Relaxed structures: NbMoCo4

Biaxial strain was applied to NbMoCo4 in the (001) plane. Positive strain is tensile. The atoms and the rest of the lattice relaxed, so that the only stress is the imposed one.

NbMoCo4 (F-43m), -1.2% biaxial strain in the (001) plane, relaxed in PBEsol (VASP):
{"group": "I-4m2", "cell": {"a": 4.598, "c": 6.663}, "sites": [["Co", "8i", 0, 0.2493, 0.375], ["Mo", "2d", 0, 0.5, 0.75], ["Nb", "2a", 0, 0, 0]]}

NbMoCo4 (F-43m), -2.4% biaxial strain in the (001) plane, relaxed in PBEsol (VASP):
{"group": "I-4m2", "cell": {"a": 4.542, "c": 6.748}, "sites": [["Co", "8i", 0, 0.2492, 0.3748], ["Mo", "2d", 0, 0.5, 0.75], ["Nb", "2a", 0, 0, 0]]}

NbMoCo4 (F-43m), -3.6% biaxial strain in the (001) plane, relaxed in PBEsol (VASP):
{"group": "I-4m2", "cell": {"a": 4.486, "c": 6.835}, "sites": [["Co", "8i", 0, 0.2491, 0.3746], ["Mo", "2d", 0, 0.5, 0.75], ["Nb", "2a", 0, 0, 0]]}

NbMoCo4 (F-43m), -3.6% biaxial strain in the (001) plane, other dimensions held, relaxed in PBEsol (VASP):
{"group": "I-4m2", "cell": {"a": 4.486, "c": 6.581}, "sites": [["Co", "8i", 0, 0.2493, 0.3749], ["Mo", "2d", 0, 0.5, 0.75], ["Nb", "2a", 0, 0, 0]]}
